Relaxed structures: Hf4ZnInC2

One point defect at a time was put into Hf4ZnInC2: Hf-on-Zn antisite; Zn-on-Hf antisite (site 1 of 2); Hf vacancy (site 2 of 2). The perfect cell has 32 atoms. Its lattice was held, and the atoms relaxed.

A neutral Hf-on-Zn antisite in Hf4ZnInC2 (P-6m2), 32-atom cell, relaxed in r2SCAN:
{"group": "P-6m2", "cell": {"a": 6.572, "c": 14.5}, "sites": [["C", "2h", "1/3", "2/3", 0.2477], ["C", "6n", 0.3349, 0.1675, 0.2468], ["Hf", "1a", 0, 0, 0], ["Hf", "2g", 0, 0, 0.3304], ["Hf", "2i", "2/3", "1/3", 0.1538], ["Hf", "6n", 0.1674, 0.3349, 0.1604], ["Hf", "6n", 0.501, 0.002, 0.3293], ["In", "1f", "2/3", "1/3", 0.5], ["In", "3k", 0.1662, 0.3325, 0.5], ["Zn", "3j", 0.0421, 0.521, 0]]}

A neutral Hf-on-Zn antisite in Hf4ZnInC2 (P-6m2), 32-atom cell, relaxed in PBEsol:
{"group": "P-6m2", "cell": {"a": 6.523, "c": 14.414}, "sites": [["C", "2h", "1/3", "2/3", 0.2471], ["C", "6n", 0.335, 0.1675, 0.2459], ["Hf", "1a", 0, 0, 0], ["Hf", "2g", 0, 0, 0.33], ["Hf", "2i", "2/3", "1/3", 0.1537], ["Hf", "6n", 0.1677, 0.3354, 0.16], ["Hf", "6n", 0.5009, 0.0018, 0.3293], ["In", "1f", "2/3", "1/3", 0.5], ["In", "3k", 0.1661, 0.3322, 0.5], ["Zn", "3j", 0.0399, 0.52, 0]]}

A neutral Zn-on-Hf antisite (site 1 of 2) in Hf4ZnInC2 (P-6m2), 32-atom cell, relaxed in r2SCAN:
{"group": "P3m1", "cell": {"a": 6.572, "c": 14.5}, "sites": [["C", "1b", "1/3", "2/3", 0.2466], ["C", "1b", "1/3", "2/3", 0.7561], ["C", "3d", 0.3346, 0.1673, 0.7568], ["C", "3d", 0.3421, 0.1711, 0.2414], ["Hf", "1a", 0, 0, 0.673], ["Hf", "1c", "2/3", "1/3", 0.1525], ["Hf", "1c", "2/3", "1/3", 0.8448], ["Hf", "3d", 0.1647, 0.3295, 0.1596], ["Hf", "3d", 0.1669, 0.3339, 0.8431], ["Hf", "3d", 0.5002, 0.0005, 0.6718], ["Hf", "3d", 0.5016, 0.0033, 0.3286], ["In", "1c", "2/3", "1/3", 0.5003], ["In", "3d", 0.1654, 0.3307, 0.499], ["Zn", "1a", 0, 0, 0.0014], ["Zn", "1a", 0, 0, 0.322], ["Zn", "3d", 0.0198, 0.5099, 0.0008]]}

A neutral Zn-on-Hf antisite (site 1 of 2) in Hf4ZnInC2 (P-6m2), 32-atom cell, relaxed in PBEsol:
{"group": "P3m1", "cell": {"a": 6.523, "c": 14.414}, "sites": [["C", "1c", "2/3", "1/3", 0.2461], ["C", "1c", "2/3", "1/3", 0.7561], ["C", "3d", 0.1624, 0.3248, 0.2414], ["C", "3d", 0.1661, 0.3321, 0.757], ["Hf", "1a", 0, 0, 0.1526], ["Hf", "1a", 0, 0, 0.8448], ["Hf", "1b", "1/3", "2/3", 0.6729], ["Hf", "3d", 0.0036, 0.5018, 0.1597], ["Hf", "3d", 0.3304, 0.1652, 0.3288], ["Hf", "3d", 0.3326, 0.1663, 0.6716], ["Hf", "3d", 0.5002, 0.0004, 0.8431], ["In", "1a", 0, 0, 0.5001], ["In", "3d", 0.0025, 0.5012, 0.4991], ["Zn", "1b", "1/3", "2/3", 0.0014], ["Zn", "1b", "1/3", "2/3", 0.3213], ["Zn", "3d", 0.3524, 0.1762, 0.0008]]}

A neutral Hf vacancy (site 2 of 2) in Hf4ZnInC2 (P-6m2), 32-atom cell, relaxed in r2SCAN:
{"group": "P3m1", "cell": {"a": 6.572, "c": 14.5}, "sites": [["C", "1c", "2/3", "1/3", 0.2423], ["C", "1c", "2/3", "1/3", 0.7543], ["C", "3d", 0.1658, 0.3317, 0.7559], ["C", "3d", 0.1742, 0.3483, 0.2484], ["Hf", "1a", 0, 0, 0.8467], ["Hf", "1b", "1/3", "2/3", 0.3357], ["Hf", "1b", "1/3", "2/3", 0.6709], ["Hf", "3d", 0.0031, 0.5016, 0.8422], ["Hf", "3d", 0.0118, 0.5059, 0.1601], ["Hf", "3d", 0.3253, 0.1626, 0.3237], ["Hf", "3d", 0.3325, 0.1662, 0.6722], ["In", "1a", 0, 0, 0.4983], ["In", "3d", 0.5032, 0.0065, 0.5004], ["Zn", "1b", "1/3", "2/3", 0.9998], ["Zn", "3d", 0.3921, 0.1961, 0.9955]]}

A neutral Hf vacancy (site 2 of 2) in Hf4ZnInC2 (P-6m2), 32-atom cell, relaxed in PBEsol:
{"group": "P3m1", "cell": {"a": 6.523, "c": 14.414}, "sites": [["C", "1c", "2/3", "1/3", 0.2423], ["C", "1c", "2/3", "1/3", 0.755], ["C", "3d", 0.1658, 0.3317, 0.756], ["C", "3d", 0.1736, 0.3472, 0.248], ["Hf", "1a", 0, 0, 0.8465], ["Hf", "1b", "1/3", "2/3", 0.3357], ["Hf", "1b", "1/3", "2/3", 0.6707], ["Hf", "3d", 0.0034, 0.5017, 0.842], ["Hf", "3d", 0.0114, 0.5057, 0.16], ["Hf", "3d", 0.326, 0.163, 0.3242], ["Hf", "3d", 0.3325, 0.1663, 0.6719], ["In", "1a", 0, 0, 0.4984], ["In", "3d", 0.503, 0.0059, 0.5004], ["Zn", "1b", "1/3", "2/3", 0.9997], ["Zn", "3d", 0.3869, 0.1934, 0.9958]]}
